Relaxed structures: TaAl3

In TaAl3, every Al atom was replaced by Ti, Cu or Pt. Each began in the structure of TaAl3, and the atoms and the lattice relaxed within its symmetry.

TaAl3 (I4/mmm), relaxed in rSCAN (VASP):
{"group": "I4/mmm", "cell": {"a": 3.833, "c": 8.505}, "sites": [["Al", "2b", 0, 0, 0.5], ["Al", "4d", 0, 0.5, 0.25], ["Ta", "2a", 0, 0, 0]]}

TaAl3 (I4/mmm), relaxed in TM (VASP):
{"group": "I4/mmm", "cell": {"a": 3.824, "c": 8.481}, "sites": [["Al", "2b", 0, 0, 0.5], ["Al", "4d", 0, 0.5, 0.25], ["Ta", "2a", 0, 0, 0]]}

TaTi3 (I4/mmm), relaxed in r2SCAN (our DFT code):
{"group": "I4/mmm", "cell": {"a": 4.083, "c": 8.417}, "sites": [["Ta", "2a", 0, 0, 0], ["Ti", "2b", 0, 0, 0.5], ["Ti", "4d", 0, 0.5, 0.25]]}

TaTi3 (I4/mmm), relaxed in PBEsol (our DFT code):
{"group": "I4/mmm", "cell": {"a": 3.986, "c": 8.525}, "sites": [["Ta", "2a", 0, 0, 0], ["Ti", "2b", 0, 0, 0.5], ["Ti", "4d", 0, 0.5, 0.25]]}

TaTi3 (I4/mmm), relaxed in LDA (GPAW):
{"group": "I4/mmm", "cell": {"a": 3.889, "c": 8.611}, "sites": [["Ta", "2a", 0, 0, 0], ["Ti", "2b", 0, 0, 0.5], ["Ti", "4d", 0, 0.5, 0.25]]}

TaTi3 (I4/mmm), relaxed in rSCAN (VASP):
{"group": "I4/mmm", "cell": {"a": 4.077, "c": 8.401}, "sites": [["Ta", "2a", 0, 0, 0], ["Ti", "2b", 0, 0, 0.5], ["Ti", "4d", 0, 0.5, 0.25]]}

TaTi3 (I4/mmm), relaxed in TM (VASP):
{"group": "I4/mmm", "cell": {"a": 4.065, "c": 8.416}, "sites": [["Ta", "2a", 0, 0, 0], ["Ti", "2b", 0, 0, 0.5], ["Ti", "4d", 0, 0.5, 0.25]]}

TaCu3 (Fm-3m), relaxed in LDA (GPAW):
{"group": "Fm-3m", "cell": {"a": 5.852}, "sites": [["Cu", "4b", 0, 0, 0.5], ["Cu", "8c", 0.25, 0.25, 0.25], ["Ta", "4a", 0, 0, 0]]}

TaCu3 (started in Fm-3m), relaxed in rSCAN (VASP):
{"group": "I4/mmm", "cell": {"a": 4.193, "c": 5.932}, "sites": [["Cu", "2b", 0, 0, 0.5], ["Cu", "4d", 0, 0.5, 0.25], ["Ta", "2a", 0, 0, 0]]}

TaPt3 (I4/mmm), relaxed in PBEsol (our DFT code):
{"group": "I4/mmm", "cell": {"a": 3.92, "c": 8.0}, "sites": [["Pt", "2b", 0, 0, 0.5], ["Pt", "4d", 0, 0.5, 0.25], ["Ta", "2a", 0, 0, 0]]}

TaPt3 (I4/mmm), relaxed in LDA (GPAW):
{"group": "I4/mmm", "cell": {"a": 3.892, "c": 7.945}, "sites": [["Pt", "2b", 0, 0, 0.5], ["Pt", "4d", 0, 0.5, 0.25], ["Ta", "2a", 0, 0, 0]]}

TaPt3 (I4/mmm), relaxed in rSCAN (VASP):
{"group": "I4/mmm", "cell": {"a": 3.944, "c": 8.04}, "sites": [["Pt", "2b", 0, 0, 0.5], ["Pt", "4d", 0, 0.5, 0.25], ["Ta", "2a", 0, 0, 0]]}

TaPt3 (I4/mmm), relaxed in TM (VASP):
{"group": "I4/mmm", "cell": {"a": 3.924, "c": 8.008}, "sites": [["Pt", "2b", 0, 0, 0.5], ["Pt", "4d", 0, 0.5, 0.25], ["Ta", "2a", 0, 0, 0]]}

TaTi3 (I4/mmm), held on the lattice of TaAl3, relaxed in r2SCAN (our DFT code):
{"group": "I4/mmm", "cell": {"a": 3.836, "c": 8.506}, "sites": [["Ta", "2a", 0, 0, 0], ["Ti", "2b", 0, 0, 0.5], ["Ti", "4d", 0, 0.5, 0.25]]}

TaTi3 (I4/mmm), held on the lattice of TaAl3, relaxed in PBEsol (our DFT code):
{"group": "I4/mmm", "cell": {"a": 3.829, "c": 8.502}, "sites": [["Ta", "2a", 0, 0, 0], ["Ti", "2b", 0, 0, 0.5], ["Ti", "4d", 0, 0.5, 0.25]]}

TaTi3 (I4/mmm), held on the lattice of TaAl3, relaxed in LDA (GPAW):
{"group": "I4/mmm", "cell": {"a": 3.799, "c": 8.447}, "sites": [["Ta", "2a", 0, 0, 0], ["Ti", "2b", 0, 0, 0.5], ["Ti", "4d", 0, 0.5, 0.25]]}

TaTi3 (I4/mmm), held on the lattice of TaAl3, relaxed in rSCAN (VASP):
{"group": "I4/mmm", "cell": {"a": 3.834, "c": 8.505}, "sites": [["Ta", "2a", 0, 0, 0], ["Ti", "2b", 0, 0, 0.5], ["Ti", "4d", 0, 0.5, 0.25]]}

TaTi3 (I4/mmm), held on the lattice of TaAl3, relaxed in TM (VASP):
{"group": "I4/mmm", "cell": {"a": 3.824, "c": 8.482}, "sites": [["Ta", "2a", 0, 0, 0], ["Ti", "2b", 0, 0, 0.5], ["Ti", "4d", 0, 0.5, 0.25]]}
